Computed properties of HfPt4Se9Te (P3m1)

The starting structure is that of PtSe2 (P-3m1), with 1/10 of the Se replaced by Te and 1/5 of the Pt replaced by Hf in one ordered arrangement.

Method
Structure relaxed by r2SCAN+D3(BJ) in our DFT code. Relaxed separately: the hybrid HSE06+D3(BJ) (our DFT code) and rVV10 (our DFT code).

Computing times, on virtual CPUs of a shared AMD EPYC server
Method | k-points | One run
r2SCAN+D3(BJ) (our DFT code) | 9×9×1 | 91 s on 1 CPU
rVV10 (our DFT code) | 9×9×1 | 73 s on 1 CPU
rMS-RPBEl (VASP) | 9×9×1 | not given
r2SCAN+rVV10+SOC (our DFT code) | 9×9×1 | 79 s on 4 CPUs
HSE06+D3(BJ) (our DFT code) | 9×9×1 | 84 s on 8 CPUs
One run is the wall time to compute the 15-atom cell from scratch, at fixed geometry with those k-points, plus any analysis of its bands, orbitals and charges, which differs between methods.

HSE06+D3(BJ) (our DFT code): In tests on layered crystals, this functional made a layer's own lattice about 1% too small, and put the layers about 3% too close. HSE06+D3(BJ) tends to make a metal's bands too wide and its moments too large, so a GGA is often nearer to measurement. The density of states is a broadened average over interpolated bands, and can be 20% or more from the value at the Fermi level itself.

Properties
Property | r2SCAN+D3(BJ) | HSE06+D3(BJ) | rVV10
Formation energy (eV/atom) | −0.601 | −0.622 | −0.480
Volume per atom (Å³) | 22.32 | 20.44 | 23.17
Bulk modulus (GPa) | n/a | n/a | 47
Density of states within 0.4 eV of E_F (states/eV per atom) | 0.21 | 0.14 | 0.30

It has no band gap in r2SCAN+D3(BJ), and the states at the Fermi level are mainly Se p and Pt d. It has none in HSE06+D3(BJ) either. The tight-binding model GFN1-xTB disagrees on the density of states within 0.4 eV of E_F, giving 0.62 states/eV per atom.

Stability
At 0 K, r2SCAN+D3(BJ) finds no imaginary vibration at the zone centre.

Structure
The crystal is trigonal (P3m1). Its primitive cell in extended XYZ format, in Å:
15
Lattice="1.8727 -3.2437 0 1.8727 3.2437 0 0 0 27.552" pbc="T T T"
Se 1.873 -1.081 4.077
Se 1.873 1.081 1.48
Se 1.873 -1.081 9.274
Se 1.873 1.081 6.652
Se 1.873 -1.081 14.794
Se 1.873 1.081 11.848
Se 1.873 -1.081 21.265
Se 1.873 -1.081 26.458
Se 1.873 1.081 23.841
Te 1.873 1.081 18.192
Hf 0 0 16.316
Pt 0 0 0.193
Pt 0 0 5.364
Pt 0 0 10.554
Pt 0 0 22.558